Relaxed structures: Ge9Si

Shear strain was applied to Ge9Si between [1-100] and [0001]. The strain is the decrease of the right angle between them, in hundredths of a radian. Indices refer to the conventional cell of the ordered crystal (R3m). On the cubic axes of the simpler crystal in which Si and Ge aren't told apart, [0001] is of the type <111> and [1-100] is of the type <211>. Only the atoms relaxed in the strained cells.

Ge9Si (R3m), relaxed in PBEsol (CP2K):
{"group": "R3m", "cell": {"a": 4.044, "c": 49.497}, "sites": [["Ge", "3a", 0, 0, 0.1502], ["Ge", "3a", 0, 0, 0.2005], ["Ge", "3a", 0, 0, 0.3492], ["Ge", "3a", 0, 0, 0.3995], ["Ge", "3a", 0, 0, 0.5507], ["Ge", "3a", 0, 0, 0.6011], ["Ge", "3a", 0, 0, 0.7497], ["Ge", "3a", 0, 0, 0.8], ["Ge", "3a", 0, 0, 0.999], ["Si", "3a", 0, 0, 0.95]]}

Ge9Si (R3m), +0.75% shear strain between [1-100] and [0001], relaxed in LDA (GPAW):
{"group": "Cm", "cell": {"a": 6.868, "b": 3.964, "c": 16.314, "beta": 97.67}, "sites": [["Ge", "2a", 0.0504, 0.5, 0.6517], ["Ge", "2a", 0.1013, 0.5, 0.8027], ["Ge", "2a", 0.1499, 0, 0.4505], ["Ge", "2a", 0.2007, 0, 0.6012], ["Ge", "2a", 0.2495, 0.5, 0.2493], ["Ge", "2a", 0.3002, 0.5, 0.4], ["Ge", "2a", 0.3491, 0, 0.0483], ["Ge", "2a", 0.3998, 0, 0.1988], ["Ge", "2a", 0.4993, 0.5, 0.9975], ["Si", "2a", 0.4499, 0.5, 0.85]]}

Ge9Si (R3m), +0.75% shear strain between [1-100] and [0001], relaxed in PBEsol (CP2K):
{"group": "Cm", "cell": {"a": 7.005, "b": 4.044, "c": 16.632, "beta": 97.59}, "sites": [["Ge", "2a", 0.0506, 0.5, 0.6521], ["Ge", "2a", 0.1015, 0.5, 0.8034], ["Ge", "2a", 0.15, 0, 0.4507], ["Ge", "2a", 0.201, 0, 0.6015], ["Ge", "2a", 0.2493, 0.5, 0.2491], ["Ge", "2a", 0.3003, 0.5, 0.4], ["Ge", "2a", 0.3488, 0, 0.0478], ["Ge", "2a", 0.3996, 0, 0.1985], ["Ge", "2a", 0.4991, 0.5, 0.997], ["Si", "2a", 0.4499, 0.5, 0.85]]}

Ge9Si (R3m), +1.5% shear strain between [1-100] and [0001], relaxed in LDA (GPAW):
{"group": "Cm", "cell": {"a": 6.868, "b": 3.964, "c": 16.298, "beta": 97.25}, "sites": [["Ge", "2a", 0.0502, 0.5, 0.6517], ["Ge", "2a", 0.1016, 0.5, 0.8027], ["Ge", "2a", 0.1497, 0, 0.4505], ["Ge", "2a", 0.2009, 0, 0.6012], ["Ge", "2a", 0.2492, 0.5, 0.2493], ["Ge", "2a", 0.3005, 0.5, 0.4], ["Ge", "2a", 0.3487, 0, 0.0483], ["Ge", "2a", 0.3999, 0, 0.1988], ["Ge", "2a", 0.4995, 0.5, 0.9975], ["Si", "2a", 0.4499, 0.5, 0.85]]}

Ge9Si (R3m), +1.5% shear strain between [1-100] and [0001], relaxed in PBEsol (CP2K):
{"group": "Cm", "cell": {"a": 7.005, "b": 4.044, "c": 16.615, "beta": 97.17}, "sites": [["Ge", "2a", 0.0505, 0.5, 0.6521], ["Ge", "2a", 0.1018, 0.5, 0.8034], ["Ge", "2a", 0.1498, 0, 0.4507], ["Ge", "2a", 0.2013, 0, 0.6015], ["Ge", "2a", 0.2489, 0.5, 0.2491], ["Ge", "2a", 0.3006, 0.5, 0.4], ["Ge", "2a", 0.3484, 0, 0.0478], ["Ge", "2a", 0.3997, 0, 0.1985], ["Ge", "2a", 0.4991, 0.5, 0.997], ["Si", "2a", 0.4498, 0.5, 0.85]]}

Ge9Si (R3m), +2.25% shear strain between [1-100] and [0001], relaxed in LDA (GPAW):
{"group": "Cm", "cell": {"a": 6.868, "b": 3.964, "c": 16.281, "beta": 96.83}, "sites": [["Ge", "2a", 0.05, 0.5, 0.6517], ["Ge", "2a", 0.102, 0.5, 0.8027], ["Ge", "2a", 0.1495, 0, 0.4505], ["Ge", "2a", 0.2012, 0, 0.6012], ["Ge", "2a", 0.2489, 0.5, 0.2493], ["Ge", "2a", 0.3007, 0.5, 0.4], ["Ge", "2a", 0.3484, 0, 0.0483], ["Ge", "2a", 0.4001, 0, 0.1988], ["Ge", "2a", 0.4996, 0.5, 0.9975], ["Si", "2a", 0.4498, 0.5, 0.85]]}

Ge9Si (R3m), +2.25% shear strain between [1-100] and [0001], relaxed in PBEsol (CP2K):
{"group": "Cm", "cell": {"a": 7.005, "b": 4.044, "c": 16.598, "beta": 96.75}, "sites": [["Ge", "2a", 0.0504, 0.5, 0.6521], ["Ge", "2a", 0.1022, 0.5, 0.8034], ["Ge", "2a", 0.1496, 0, 0.4507], ["Ge", "2a", 0.2017, 0, 0.6015], ["Ge", "2a", 0.2486, 0.5, 0.2491], ["Ge", "2a", 0.3008, 0.5, 0.4], ["Ge", "2a", 0.3479, 0, 0.0478], ["Ge", "2a", 0.3998, 0, 0.1985], ["Ge", "2a", 0.4992, 0.5, 0.997], ["Si", "2a", 0.4498, 0.5, 0.85]]}
